Relaxed structures: LiCl

In LiCl, every Li atom was replaced by Na, K or Rb. Each began in the structure of LiCl, and the atoms and the lattice relaxed within its symmetry.

LiCl (Fm-3m), relaxed in PBE+D3(BJ) (CP2K):
{"group": "Fm-3m", "cell": {"a": 5.052}, "sites": [["Cl", "4b", 0, 0, 0.5], ["Li", "4a", 0, 0, 0]]}

KCl (Fm-3m), relaxed in PBEsol (VASP):
{"group": "Fm-3m", "cell": {"a": 6.249}, "sites": [["Cl", "4b", 0, 0, 0.5], ["K", "4a", 0, 0, 0]]}

RbCl (Fm-3m), relaxed in PBEsol (VASP):
{"group": "Fm-3m", "cell": {"a": 6.546}, "sites": [["Cl", "4b", 0, 0, 0.5], ["Rb", "4a", 0, 0, 0]]}

RbCl (Fm-3m), relaxed in PBE+D3(BJ) (CP2K):
{"group": "Fm-3m", "cell": {"a": 6.626}, "sites": [["Cl", "4b", 0, 0, 0.5], ["Rb", "4a", 0, 0, 0]]}
